Relaxed structures: PdNi3GeSi3

In PdNi3GeSi3, every Ni atom was replaced by Co or Pt. Each began in the structure of PdNi3GeSi3, and the atoms and the lattice relaxed within its symmetry.

PdNi3GeSi3 (Pm), relaxed in PBE (Quantum ESPRESSO):
{"group": "Pm", "cell": {"a": 5.367, "b": 3.4, "c": 5.85, "beta": 90.28}, "sites": [["Ge", "1b", 0.8061, 0.5, 0.4324], ["Ni", "1a", 0.4973, 0, 0.3092], ["Ni", "1b", 0.0003, 0.5, 0.8068], ["Ni", "1b", 0.4848, 0.5, 0.6971], ["Pd", "1a", 0.0111, 0, 0.1791], ["Si", "1a", 0.1912, 0, 0.5927], ["Si", "1a", 0.6751, 0, 0.9108], ["Si", "1b", 0.3342, 0.5, 0.0719]]}

PdPt3GeSi3 (Pm), relaxed in PBE (Quantum ESPRESSO):
{"group": "Pm", "cell": {"a": 5.696, "b": 3.614, "c": 6.081, "beta": 90.13}, "sites": [["Ge", "1b", 0.8173, 0.5, 0.4161], ["Pd", "1a", 0.0033, 0, 0.1844], ["Pt", "1a", 0.4888, 0, 0.3004], ["Pt", "1b", 0.0054, 0.5, 0.8122], ["Pt", "1b", 0.498, 0.5, 0.7019], ["Si", "1a", 0.1827, 0, 0.5851], ["Si", "1a", 0.6827, 0, 0.9191], ["Si", "1b", 0.3216, 0.5, 0.0809]]}

PdPt3GeSi3 (Pm), held on the lattice of PdNi3GeSi3, relaxed in PBE (Quantum ESPRESSO):
{"group": "Pm", "cell": {"a": 5.367, "b": 3.399, "c": 5.85, "beta": 90.28}, "sites": [["Ge", "1b", 0.831, 0.5, 0.4191], ["Pd", "1a", 0.0145, 0, 0.181], ["Pt", "1a", 0.5023, 0, 0.308], ["Pt", "1b", 0.4868, 0.5, 0.6918], ["Pt", "1b", 0.9912, 0.5, 0.8189], ["Si", "1a", 0.1717, 0, 0.5799], ["Si", "1a", 0.6728, 0, 0.9233], ["Si", "1b", 0.3298, 0.5, 0.0779]]}
